Relaxed structures: SnPtSe4

One point defect at a time was put into SnPtSe4: Sn-on-Se antisite (next to 3 Sn); Sn interstitial; Pt interstitial. The perfect cell has 24 atoms. Its lattice was held, and the atoms relaxed.

A neutral Sn-on-Se antisite (next to 3 Sn) in SnPtSe4 (P-3m1), 24-atom cell, relaxed in PBE+D3(BJ) (VASP):
{"group": "P3m1", "cell": {"a": 7.624, "c": 10.742}, "sites": [["Pt", "1c", "2/3", "1/3", 0.4969], ["Pt", "3d", 0.1668, 0.3336, 0.501], ["Se", "1a", 0, 0, 0.6203], ["Se", "1b", "1/3", "2/3", 0.3827], ["Se", "1b", "1/3", "2/3", 0.8479], ["Se", "3d", 0.3274, 0.1637, 0.3811], ["Se", "3d", 0.3434, 0.1717, 0.843], ["Se", "3d", 0.5, 0, 0.152], ["Se", "3d", 0.5008, 0.0016, 0.6166], ["Sn", "1a", 0, 0, 0.1912], ["Sn", "1c", "2/3", "1/3", 0.0041], ["Sn", "3d", 0.1655, 0.331, 0.992]]}

A neutral Sn interstitial in SnPtSe4 (P-3m1), 24-atom cell, relaxed in PBE+D3(BJ) (VASP):
{"group": "P3m1", "cell": {"a": 7.624, "c": 10.742}, "sites": [["Pt", "1a", 0, 0, 0.3073], ["Pt", "3d", 0.5016, 0.0032, 0.512], ["Se", "1b", "1/3", "2/3", 0.1522], ["Se", "1b", "1/3", "2/3", 0.6293], ["Se", "1c", "2/3", "1/3", 0.3889], ["Se", "1c", "2/3", "1/3", 0.8558], ["Se", "3d", 0.1699, 0.3398, 0.8465], ["Se", "3d", 0.1856, 0.3712, 0.3823], ["Se", "3d", 0.3235, 0.1617, 0.1555], ["Se", "3d", 0.3656, 0.1828, 0.6435], ["Sn", "1a", 0, 0, 0.5509], ["Sn", "1a", 0, 0, 0.9875], ["Sn", "3d", 0.0057, 0.5029, 0.0029]]}

A neutral Pt interstitial in SnPtSe4 (P-3m1), 24-atom cell, relaxed in PBE+D3(BJ) (VASP):
25
Lattice="3.8122 -6.6029 0 3.8122 6.6029 0 0 0 10.7424" pbc="T T T"
Sn 1.956 3.248 0.029
Sn 5.67 3.248 0.029
Sn 3.813 -0.126 0.135
Sn 3.813 6.54 0.294
Se 3.813 -4.349 1.705
Se 1.905 -1.172 1.716
Se 5.72 -1.172 1.716
Se 3.813 2.146 1.703
Se 1.92 1.072 4.021
Se 5.706 1.072 4.021
Se 3.813 4.352 4.029
Se 3.813 -2.213 4.05
Pt 3.813 6.551 5.247
Pt 3.813 -0.026 5.305
Pt 1.924 3.276 5.283
Pt 5.701 3.276 5.283
Se 3.813 -4.479 6.472
Se 3.813 2.207 6.522
Se 1.904 -1.133 6.554
Se 5.722 -1.133 6.554
Pt 3.813 -5.538 8.717
Se 2.338 1.226 9.013
Se 5.288 1.226 9.013
Se 3.813 -2.278 9.215
Se 3.813 4.451 9.22
